Relaxed structures: HfC

A uniaxial stress strained HfC along [111]. Positive strain is tensile. The atoms and the rest of the lattice relaxed, so that the only stress is the imposed one.

HfC (F-43m), -1.2% uniaxial strain along [111], relaxed in PBEsol (VASP):
{"group": "R3m", "cell": {"a": 3.547, "c": 8.547}, "sites": [["C", "3a", 0, 0, 0.251], ["Hf", "3a", 0, 0, 0.999]]}

HfC (F-43m), +1.2% uniaxial strain along [111], relaxed in PBEsol (VASP):
{"group": "R3m", "cell": {"a": 3.517, "c": 8.755}, "sites": [["C", "3a", 0, 0, 0.2491], ["Hf", "3a", 0, 0, 0.0009]]}

HfC (F-43m), +2.4% uniaxial strain along [111], relaxed in PBEsol (VASP):
{"group": "R3m", "cell": {"a": 3.503, "c": 8.859}, "sites": [["C", "3a", 0, 0, 0.2482], ["Hf", "3a", 0, 0, 0.0018]]}

HfC (F-43m), +2.4% uniaxial strain along [111], other dimensions held, relaxed in PBEsol (VASP):
{"group": "R3m", "cell": {"a": 3.532, "c": 8.859}, "sites": [["C", "3a", 0, 0, 0.2487], ["Hf", "3a", 0, 0, 0.0013]]}
